Relaxed structures: MgYSc2Cu4

One point defect at a time was put into MgYSc2Cu4: Y-on-Mg antisite; Sc vacancy; B interstitial. The perfect cell has 32 atoms. Its lattice was held, and the atoms relaxed.

MgYSc2Cu4 (R-3m), relaxed in PBEsol:
{"group": "R-3m", "cell": {"a": 4.542, "c": 23.013}, "sites": [["Cu", "6c", 0, 0, 0.124], ["Cu", "6c", 0, 0, 0.3851], ["Mg", "3b", 0, 0, 0.5], ["Sc", "6c", 0, 0, 0.2441], ["Y", "3a", 0, 0, 0]]}

A neutral Y-on-Mg antisite in MgYSc2Cu4 (R-3m), 32-atom cell, relaxed in PBEsol:
{"group": "R-3m", "cell": {"a": 9.084, "c": 23.013}, "sites": [["Cu", "6c", 0, 0, 0.121], ["Cu", "6c", 0, 0, 0.3744], ["Cu", "18h", 0.0022, 0.5011, 0.8833], ["Cu", "18h", 0.0064, 0.5032, 0.376], ["Mg", "9e", 0, 0.5, 0], ["Sc", "6c", 0, 0, 0.2548], ["Sc", "18h", 0.0068, 0.5034, 0.2541], ["Y", "3a", 0, 0, 0], ["Y", "3b", 0, 0, 0.5], ["Y", "9d", 0, 0.5, 0.5]]}

A neutral Y-on-Mg antisite in MgYSc2Cu4 (R-3m), 32-atom cell, relaxed in r2SCAN:
{"group": "R-3m", "cell": {"a": 9.109, "c": 23.536}, "sites": [["Cu", "6c", 0, 0, 0.1181], ["Cu", "6c", 0, 0, 0.3751], ["Cu", "18h", 0.0023, 0.5012, 0.8868], ["Cu", "18h", 0.0068, 0.5034, 0.3769], ["Mg", "9e", 0, 0.5, 0], ["Sc", "6c", 0, 0, 0.2557], ["Sc", "18h", 0.0071, 0.5035, 0.255], ["Y", "3a", 0, 0, 0], ["Y", "3b", 0, 0, 0.5], ["Y", "9d", 0, 0.5, 0.5]]}

A neutral Sc vacancy in MgYSc2Cu4 (R-3m), 32-atom cell, relaxed in PBEsol:
{"group": "R3m", "cell": {"a": 9.084, "c": 23.013}, "sites": [["Cu", "3a", 0, 0, 0.1368], ["Cu", "3a", 0, 0, 0.3799], ["Cu", "3a", 0, 0, 0.6533], ["Cu", "3a", 0, 0, 0.9039], ["Cu", "9b", 0.01, 0.505, 0.6218], ["Cu", "9b", 0.0214, 0.5107, 0.3725], ["Cu", "9b", 0.0229, 0.5114, 0.8704], ["Cu", "9b", 0.0261, 0.5131, 0.113], ["Mg", "3a", 0, 0, 0.0115], ["Mg", "9b", 0.0096, 0.5048, 0.9972], ["Sc", "3a", 0, 0, 0.2536], ["Sc", "9b", 0.0077, 0.5039, 0.7444], ["Sc", "9b", 0.0098, 0.5049, 0.2562], ["Y", "3a", 0, 0, 0.5032], ["Y", "9b", 0.0363, 0.5181, 0.4956]]}

A neutral Sc vacancy in MgYSc2Cu4 (R-3m), 32-atom cell, relaxed in r2SCAN:
{"group": "R3m", "cell": {"a": 9.109, "c": 23.536}, "sites": [["Cu", "3a", 0, 0, 0.1357], ["Cu", "3a", 0, 0, 0.3762], ["Cu", "3a", 0, 0, 0.666], ["Cu", "3a", 0, 0, 0.9064], ["Cu", "9b", 0.0072, 0.5036, 0.1038], ["Cu", "9b", 0.0098, 0.5049, 0.6217], ["Cu", "9b", 0.0189, 0.5094, 0.8735], ["Cu", "9b", 0.032, 0.516, 0.3761], ["Mg", "3a", 0, 0, 0.0114], ["Mg", "9b", 0.0144, 0.5072, 0.9945], ["Sc", "3a", 0, 0, 0.2515], ["Sc", "9b", 0.0084, 0.5042, 0.7441], ["Sc", "9b", 0.0159, 0.5079, 0.2592], ["Y", "3a", 0, 0, 0.4964], ["Y", "9b", 0.0355, 0.5178, 0.4977]]}

A neutral B interstitial in MgYSc2Cu4 (R-3m), 32-atom cell, relaxed in PBEsol:
33
Lattice="9.0838 0 0 4.5419 7.8668 0 -4.5419 -2.6223 7.6709" pbc="T T T"
Y 2.348 3.682 0.043
Cu 6.818 6.564 0.822
Cu 9.041 2.552 1.1
Cu 4.609 2.537 1.336
Cu 11.405 6.564 1.788
Sc 9.135 5.187 1.932
Sc 2.254 1.207 1.99
Sc 4.567 5.166 2.009
Sc 6.837 1.289 2.265
Cu 6.864 3.885 2.646
Cu -0.044 -0.126 2.872
Cu 4.612 -0.083 2.901
Cu 2.313 3.943 2.949
Mg 6.85 6.482 3.561
Mg 0.077 2.579 3.809
Mg 4.471 2.539 3.924
Mg -2.295 -1.377 4.214
Cu 2.269 1.1 4.689
Cu 4.499 5.211 4.763
Cu 9.093 5.208 4.76
Cu 6.805 1.301 4.908
Sc 6.795 3.925 5.292
Sc 0.001 -0.029 5.563
Sc 4.547 -0.036 5.675
Sc 2.265 3.777 5.705
Cu 2.268 -1.321 6.098
Cu -0.241 2.618 6.528
Cu 4.807 2.623 6.669
Cu -2.351 -1.621 6.828
Y 2.226 1.182 7.582
B 6.677 3.533 7.56
Y 8.801 5.149 7.645
Y 0.206 -2.607 7.652
